Crystal record: CrMo2CN2 (Imm2)

CrMo2CN2 was built from CrNb2CN2 (Imm2; itself made from NbN by substitution) by replacing Nb by Mo.

How was it computed?
Structure relaxed by PBEsol in the program VASP. Relaxed separately: the machine-learned potential MACE-MPA-0.

Computing times, on virtual CPUs of a shared Intel Xeon server
Method | k-points | One run
PBEsol (VASP) | 12×12×12 | 4.4 min on 4 CPUs
MACE-MPA-0 | n/a | under 1 s on 1 CPU
One run is the wall time to compute the 6-atom cell from scratch, at fixed geometry with those k-points, plus any analysis of its bands, orbitals and charges, which differs between methods.

A machine-learned potential finds that this structure, once disturbed, distorts and gains at least 47 meV per atom. The formation energy's elemental references include diamond-cubic C. The density of states is a broadened average over interpolated bands, and can be 20% or more from the value at the Fermi level itself. Bulk CrMo2CN2 was computed with parallel spins. At its relaxed geometry under PBEsol, the lower of two antiparallel starts ends within 15 meV per magnetic atom, so the true order is left open.

Where are the atoms?
The crystal is orthorhombic (Imm2). Its primitive cell in extended XYZ format, in Å:
6
Lattice="-2.967 0 0 0 4.1982 0 1.4835 -2.0991 -4.6017" pbc="T T T"
C 0 0 -2.936
N 0 0 -0.149
N -1.484 2.099 -1.51
Cr -1.484 0 -1.631
Mo -1.484 0 -4.439
Mo 0 2.099 -3.14

What does the calculation predict?
Formation energy (eV/atom): PBEsol gives −0.268, MACE-MPA-0 gives −0.209
Spin moment per atom (μB): PBEsol gives 0.38
Volume per atom (Å³): PBEsol gives 9.55, MACE-MPA-0 gives 9.81
Density of states at E_F (states/eV per atom): PBEsol gives 0.55

It has no band gap in PBEsol, and the states at the Fermi level are mainly Mo d and Cr d.

What is known of its stability?
At 0 K, MACE-MPA-0 finds it unstable, with imaginary vibration at the zone centre (down to 142i cm⁻¹).